Relaxed structures: Sc5AlN6

One point defect at a time was put into Sc5AlN6: Sc vacancy (site 1 of 3); O interstitial. The perfect cell has 48 atoms. Its lattice was held, and the atoms relaxed.

Sc5AlN6 (Pmmm), relaxed in r2SCAN:
{"group": "Pmmm", "cell": {"a": 3.126, "b": 4.463, "c": 9.374}, "sites": [["Al", "1h", 0.5, 0.5, 0.5], ["N", "1d", 0.5, 0, 0.5], ["N", "1e", 0, 0.5, 0], ["N", "2r", 0, 0.5, 0.3465], ["N", "2s", 0.5, 0, 0.1688], ["Sc", "1a", 0, 0, 0], ["Sc", "2q", 0, 0, 0.3387], ["Sc", "2t", 0.5, 0.5, 0.1716]]}

Sc5AlN6 (Pmmm), relaxed in r2SCAN+D3(BJ):
{"group": "Pmmm", "cell": {"a": 3.113, "b": 4.446, "c": 9.346}, "sites": [["Al", "1h", 0.5, 0.5, 0.5], ["N", "1d", 0.5, 0, 0.5], ["N", "1e", 0, 0.5, 0], ["N", "2r", 0, 0.5, 0.3466], ["N", "2s", 0.5, 0, 0.1688], ["Sc", "1a", 0, 0, 0], ["Sc", "2q", 0, 0, 0.3387], ["Sc", "2t", 0.5, 0.5, 0.1716]]}

A neutral Sc vacancy (site 1 of 3) in Sc5AlN6 (Pmmm), 48-atom cell, spin-polarized, relaxed in r2SCAN:
{"group": "Fmmm", "cell": {"a": 8.927, "b": 12.504, "c": 18.748}, "sites": [["Al", "16k", 0.25, 0.1253, 0.25], ["N", "8e", 0.25, 0.25, 0], ["N", "8g", 0.237, 0, 0.5], ["N", "16j", 0.25, 0.25, 0.1743], ["N", "16m", 0, 0.1239, 0.2501], ["N", "16m", 0, 0.1249, 0.415], ["N", "16m", 0, 0.1324, 0.0895], ["N", "16n", 0.249, 0, 0.173], ["Sc", "4b", 0, 0, 0.5], ["Sc", "8h", 0, 0.2454, 0], ["Sc", "8i", 0, 0, 0.166], ["Sc", "8i", 0, 0, 0.3309], ["Sc", "16m", 0, 0.2483, 0.3309], ["Sc", "32p", 0.2457, 0.1233, 0.0842]]}

A neutral Sc vacancy (site 1 of 3) in Sc5AlN6 (Pmmm), 48-atom cell, spin-polarized, relaxed in PBEsol:
{"group": "Fmmm", "cell": {"a": 8.874, "b": 12.441, "c": 18.643}, "sites": [["Al", "16k", 0.25, 0.1253, 0.25], ["N", "8e", 0.25, 0.25, 0], ["N", "8g", 0.2372, 0, 0.5], ["N", "16j", 0.25, 0.25, 0.1738], ["N", "16m", 0, 0.1238, 0.2502], ["N", "16m", 0, 0.1249, 0.4151], ["N", "16m", 0, 0.1325, 0.0895], ["N", "16n", 0.249, 0, 0.1724], ["Sc", "4b", 0, 0, 0.5], ["Sc", "8h", 0, 0.2457, 0], ["Sc", "8i", 0, 0, 0.1658], ["Sc", "8i", 0, 0, 0.3311], ["Sc", "16m", 0, 0.2483, 0.3311], ["Sc", "32p", 0.2458, 0.1233, 0.0842]]}

A neutral Sc vacancy (site 1 of 3) in Sc5AlN6 (Pmmm), 48-atom cell, spin-polarized, relaxed in r2SCAN+D3(BJ):
{"group": "Fmmm", "cell": {"a": 8.893, "b": 12.454, "c": 18.692}, "sites": [["Al", "16k", 0.25, 0.1252, 0.25], ["N", "8e", 0.25, 0.25, 0], ["N", "8g", 0.2374, 0, 0.5], ["N", "16j", 0.25, 0.25, 0.1743], ["N", "16m", 0, 0.1239, 0.2501], ["N", "16m", 0, 0.1249, 0.415], ["N", "16m", 0, 0.1322, 0.0894], ["N", "16n", 0.2491, 0, 0.1731], ["Sc", "4b", 0, 0, 0.5], ["Sc", "8h", 0, 0.2454, 0], ["Sc", "8i", 0, 0, 0.166], ["Sc", "8i", 0, 0, 0.3309], ["Sc", "16m", 0, 0.2483, 0.3309], ["Sc", "32p", 0.2457, 0.1233, 0.0843]]}

A neutral O interstitial in Sc5AlN6 (Pmmm), 48-atom cell, relaxed in r2SCAN:
49
Lattice="-6.252 4.4634 0 6.252 4.4634 0 0 -4.4634 -9.3738" pbc="T T T"
Sc -6.227 -0.003 -9.362
Sc 0.027 0.001 -9.372
N 0.039 2.23 -9.368
N -3.097 -2.231 -9.343
Sc -3.106 -0.001 -9.347
Sc 3.149 -0.001 -9.35
N -3.1 2.231 -9.342
Sc 1.486 -2.234 -7.862
Sc -1.46 2.231 -7.879
N -4.68 -0.014 -7.796
N -1.553 0.022 -7.77
N 1.578 0.006 -7.796
N 4.706 -0.011 -7.784
Sc -1.569 -2.233 -7.715
Sc 1.608 2.225 -7.717
Sc 3.143 -0.078 -6.18
Sc 0.026 0.008 -6.18
Sc -3.121 0.058 -6.177
Sc 0.027 4.45 -6.165
N -0.058 -2.221 -6.092
N -3.72 2.19 -6.077
N 0.155 2.217 -6.075
N 3.161 2.229 -6.095
O -2.301 2.336 -5.982
Al 4.685 2.148 -4.698
Al 1.651 2.285 -4.697
N 1.58 -0.03 -4.635
N -1.522 0.075 -4.64
Al -4.822 2.358 -4.572
N 1.582 4.332 -4.643
N -1.523 4.589 -4.643
Al -1.318 2.09 -4.496
N -3.081 2.235 -3.206
N 0.039 2.222 -3.159
N 3.16 2.233 -3.213
Sc -3.082 4.45 -3.155
Sc 3.151 4.476 -3.157
N 0.04 6.705 -3.191
Sc 0.037 -0.01 -3.114
Sc 0.035 4.465 -3.148
Sc -1.551 2.236 -1.55
Sc 1.596 2.227 -1.62
N -4.66 4.468 -1.552
N -1.537 4.465 -1.558
N 1.588 4.469 -1.558
N 4.712 4.451 -1.557
Sc -1.541 6.697 -1.625
Sc 1.612 6.689 -1.566
N -0.011 2.234 -0.001

A neutral O interstitial in Sc5AlN6 (Pmmm), 48-atom cell, relaxed in PBEsol:
49
Lattice="-6.2204 4.4371 0 6.2204 4.4371 0 0 -4.4371 -9.3214" pbc="T T T"
N -3.081 -2.218 -9.292
Sc -6.194 -0.003 -9.312
Sc -3.089 -0.001 -9.296
Sc 0.027 0 -9.317
Sc 3.133 -0.001 -9.297
N -3.083 2.219 -9.292
N 0.043 2.218 -9.318
Sc 1.476 -2.221 -7.823
N -4.655 -0.012 -7.755
N 1.569 0.011 -7.756
Sc -1.451 2.218 -7.841
Sc -1.561 -2.219 -7.675
N -1.544 0.019 -7.733
N 4.679 -0.01 -7.742
Sc 1.599 2.216 -7.675
Sc -3.099 0.064 -6.15
N -0.051 -2.213 -6.069
Sc 3.126 -0.074 -6.15
Sc 0.031 0.004 -6.143
N -3.698 2.202 -6.052
N 3.143 2.225 -6.066
Sc 0.024 4.424 -6.137
N 0.145 2.212 -6.05
O -2.292 2.286 -5.96
Al 1.638 2.236 -4.662
Al 4.662 2.169 -4.665
N -1.514 0.043 -4.616
N 1.573 0.016 -4.613
N 1.57 4.37 -4.616
N -1.518 4.529 -4.618
Al -1.314 2.116 -4.457
Al -4.792 2.255 -4.534
N -3.065 2.218 -3.189
N 3.143 2.223 -3.186
N 0.032 6.661 -3.159
Sc 0.042 -0.014 -3.1
N 0.05 2.214 -3.129
Sc -3.07 4.423 -3.136
Sc 0.031 4.437 -3.118
Sc 3.139 4.446 -3.133
Sc 1.59 2.215 -1.606
N -1.532 4.439 -1.552
N 4.688 4.429 -1.551
Sc -1.533 6.656 -1.611
Sc 1.602 6.651 -1.553
Sc -1.543 2.219 -1.538
N -4.637 4.438 -1.546
N 1.579 4.442 -1.549
N -0.014 2.221 -0.003

A neutral O interstitial in Sc5AlN6 (Pmmm), 48-atom cell, relaxed in r2SCAN+D3(BJ):
49
Lattice="-6.2268 4.4464 0 6.2268 4.4464 0 0 -4.4464 -9.3461" pbc="T T T"
N -3.085 -2.223 -9.316
Sc -6.202 -0.003 -9.335
Sc -3.094 -0.001 -9.32
Sc 0.026 0.001 -9.344
Sc 3.136 0 -9.322
N -3.087 2.223 -9.315
N 0.04 2.222 -9.342
Sc -1.454 2.222 -7.856
Sc 1.479 -2.226 -7.84
N -4.661 -0.014 -7.773
N 1.571 0.007 -7.773
N 4.687 -0.01 -7.761
Sc -1.563 -2.224 -7.691
N -1.546 0.021 -7.749
Sc 1.602 2.218 -7.693
Sc 3.131 -0.077 -6.161
Sc 0.027 0.006 -6.16
Sc -3.107 0.061 -6.159
N -0.056 -2.214 -6.074
N -3.706 2.188 -6.061
N 0.153 2.21 -6.056
N 3.148 2.222 -6.076
Sc 0.027 4.433 -6.148
O -2.29 2.316 -5.967
Al 4.667 2.149 -4.681
Al 1.642 2.268 -4.68
N 1.574 -0.02 -4.621
N -1.515 0.065 -4.626
Al -4.799 2.331 -4.554
N 1.575 4.329 -4.629
N -1.517 4.565 -4.63
Al -1.314 2.09 -4.48
N -3.069 2.225 -3.203
N 3.147 2.225 -3.204
N 0.038 6.678 -3.181
Sc 0.038 -0.011 -3.106
N 0.042 2.215 -3.15
Sc -3.07 4.434 -3.146
Sc 0.034 4.448 -3.137
Sc 3.138 4.457 -3.147
Sc 1.59 2.219 -1.613
N -1.531 4.448 -1.554
N 4.692 4.436 -1.553
N 1.582 4.451 -1.553
Sc -1.535 6.671 -1.619
Sc 1.604 6.664 -1.561
Sc -1.545 2.227 -1.547
N -4.641 4.45 -1.548
N -0.012 2.226 -0.003
